Crystal record: K2Ni6O7 (P42/mnm)

The starting structure is that of K2Zn6O7 (P42nm), with Zn replaced by Ni.

VASP relaxed the atoms and the lattice in PBE+U, with PBE PAW potentials (O, K_sv, Ni_pv), a 520 eV cutoff, Gaussian smearing of 0.05 eV, U = 6.2 eV on Ni d and 3×3×6 k-points along the computed cell's own vectors. r2SCAN was run once at that geometry, with no U, from the same starting spins. The spins are collinear and spin–orbit coupling is left out, so no moment has an orbital part. An atom's moment is the part within a sphere round it, so the atoms' moments needn't add up to the cell's. In a test, such moments on V to Ni lay typically 0.2 to 0.4 μB from measured ordered moments. In a test, a search of spin orders like the one below ended with antiparallel spins for three in four known antiferromagnets, and with parallel ones for seven in eight ferromagnets.

Computing times, on virtual CPUs of a shared Intel Xeon server
Method | k-points | Work | Runs | Total CPU time
PBE+U (VASP) | 3×3×6 | 1 cell of 30 atoms, relaxed | 7 | 31 h
r2SCAN (VASP) | 3×3×6 | 1 cell of 30 atoms, fixed geometry | 1 | 6 h
A total includes any relaxation, mostly from another method's geometry, and further runs for band edges, spin states, other properties or references, whose cells and meshes can differ.

The atoms moved far, or the cell changed much in shape, as it relaxed. So its bonds may not be those of the starting structure. The PBE+U formation energy is against the pure elements, each relaxed by the same method but with no U on Ni. It includes the fitted corrections of Wang et al. (2021) that the Materials Project uses: −0.687 eV for each O and −2.541 eV for each Ni. In a test on known compounds, such values lay typically 0.05 eV per atom from measured enthalpies, and over 0.18 in one case of ten. It doesn't show whether the crystal is stable against other compounds.

Net spin moment of the 30-atom cell: PBE+U gives 0.00 μB, r2SCAN gives 0.00 μB
Formation energy: PBE+U gives −1.167 eV/atom
Volume: PBE+U gives 12.18 Å³ per atom

In PBE+U the state given has antiparallel spins that cancel, and a gap at the computed k-points. Its spins started with sizes of 3 μB on Ni. The crystal was first relaxed from a start with parallel spins, and two other patterns of signs were then tried at that geometry. The lower lay 20 meV per atom of Ni below the first state, so it was relaxed in its turn and is the one given. The first had parallel spins, with a net moment of 24.00 μB for this cell. An order that wasn't tried may lie lower. The relaxation kept the symmetry of the atoms and their starting spins. Any distortions of under 0.02 Å were then averaged out. The crystal started in the space group P42nm and ended in P42/mnm. That change may belong to this one state at 0 K, and need not be seen in a sample.

The crystal is tetragonal (P42/mnm). Its 30-atom cell in fractional coordinates:
a, b, c = 9.357, 9.357, 4.173 Å; α, β, γ = 90°, 90°, 90°
O 0.0934 0.3725 0.5009
O 0.1275 0.5934 0.0009
O 0.3725 0.0934 0.5009
O 0.8725 0.4066 0.0009
O 0.6776 0.3224 0.5009
O 0.5 0.5 0.0009
O 0.1776 0.1776 0.0009
O 0.3224 0.6776 0.5009
O 0.8224 0.8224 0.0009
O 0.9066 0.6275 0.5009
O 0.4066 0.8725 0.0009
O 0 0 0.5009
O 0.6275 0.9066 0.5009
O 0.5934 0.1275 0.0009
K 0.3816 0.3816 0.5009
K 0.8816 0.1184 0.0009
K 0.6184 0.6184 0.5009
K 0.1184 0.8816 0.0009
Ni 0.5957 0.1254 0.5009
Ni 0.0957 0.3746 0.0009
Ni 0.8524 0.8524 0.5009
Ni 0.1254 0.5957 0.5009
Ni 0.6476 0.3524 0.0009
Ni 0.9043 0.6254 0.0009
Ni 0.1476 0.1476 0.5009
Ni 0.3746 0.0957 0.0009
Ni 0.3524 0.6476 0.0009
Ni 0.4043 0.8746 0.5009
Ni 0.6254 0.9043 0.0009
Ni 0.8746 0.4043 0.5009

Spin moments in μB, in the same order of atoms:
PBE+U: 0.04 0.07 −0.07 −0.07 −0.05 0.00 −0.05 0.05 0.05 −0.04 −0.04 0.00 0.07 0.04 0.00 0.00 0.00 0.00 1.77 1.77 1.78 1.77 −1.78 −1.77 −1.78 −1.77 1.78 −1.77 1.77 −1.77
r2SCAN: 0.06 0.11 −0.11 −0.11 −0.08 0.00 −0.08 0.08 0.08 −0.06 −0.06 0.00 0.11 0.06 0.00 0.00 0.00 0.00 1.63 1.63 1.62 1.62 −1.62 −1.63 −1.62 −1.62 1.62 −1.63 1.62 −1.62